Monoclinic Li4CoTeO6 from first principles

The starting structure is Materials Project mp-1222462.

Method
VASP relaxed the atoms and the lattice in PBE+U, with PBE PAW potentials (Li_sv, O, Co, Te), a 520 eV cutoff, Gaussian smearing of 0.05 eV, U = 3.32 eV on Co d and 5×5×5 k-points along the computed cell's own vectors. r2SCAN was run once at that geometry, with no U, from the same starting spins. The spins are collinear and spin–orbit coupling is left out, so no moment has an orbital part. An atom's moment is the part within a sphere round it, so the atoms' moments needn't add up to the cell's. In a test, such moments on V to Ni lay typically 0.2 to 0.4 μB from measured ordered moments. In a test, a search of spin orders like the one below ended with antiparallel spins for three in four known antiferromagnets, and with parallel ones for seven in eight ferromagnets.

Computing times, on virtual CPUs of a shared server
Method | k-points | Work | Runs | Total CPU time
PBE+U (VASP) | 5×5×5 | 1 cell of 12 atoms, relaxed | 6 | 6.2 h
r2SCAN (VASP) | 5×5×5 | 1 cell of 12 atoms, fixed geometry | 1 | 22 min
A total includes any relaxation, mostly from another method's geometry, and further runs for band edges, spin states, other properties or references, whose cells and meshes can differ.

The PBE+U formation energy is against the pure elements, each relaxed by the same method but with no U on Co. It includes the fitted corrections of Wang et al. (2021) that the Materials Project uses: −0.687 eV for each O and −1.638 eV for each Co. In a test on known compounds, such values lay typically 0.05 eV per atom from measured enthalpies, and over 0.18 in one case of ten. It doesn't show whether the crystal is stable against other compounds.

Structure
The crystal is monoclinic (C2). Its 12-atom cell in JSON:
{"lattice_angstrom": [[2.6218, -4.513, 0.0045], [2.6218, 4.513, 0.0045], [-1.8267, 0.0, 4.873]], "species": ["Li", "Li", "Li", "Li", "O", "O", "O", "O", "O", "O", "Co", "Te"], "fractional": [[0.1689, 0.8311, 0.5], [0.8343, 0.1657, 0.5], [0.4973, 0.5027, 0.5], [0.3339, 0.6661, 0.0], [0.3882, 0.0835, 0.2341], [0.0698, 0.3804, 0.2373], [0.6196, 0.9302, 0.7627], [0.9165, 0.6118, 0.7659], [0.2324, 0.2272, 0.7747], [0.7728, 0.7676, 0.2253], [0.6664, 0.3336, 0.0], [0.9999, 0.0001, 0.0]]}

Spin moments in μB, in the same order of atoms:
PBE+U: 0.00 0.00 0.00 0.00 0.04 0.04 0.04 0.04 0.04 0.04 2.70 0.00
r2SCAN: 0.00 0.00 0.00 0.00 0.03 0.05 0.05 0.03 0.07 0.07 2.66 −0.01

Results
Property | Method and value
Net spin moment of the 12-atom cell | PBE+U gives 3.00 μB, r2SCAN gives 3.00 μB
Formation energy | PBE+U gives −2.003 eV/atom
Volume | PBE+U gives 9.62 Å³ per atom

In PBE+U the state given has parallel spins, and a gap at the computed k-points. Its spins started with sizes of 4 μB on Co. The crystal was first relaxed from a start with parallel spins, and two other patterns of signs were then tried at that geometry. The first state is the one given. The nearest other had antiparallel spins that cancel, and lay within 1 meV per atom of Co of it, above or below. So small a difference leaves the true order open. The relaxation kept the symmetry of the atoms and their starting spins. Any distortions of under 0.02 Å were then averaged out.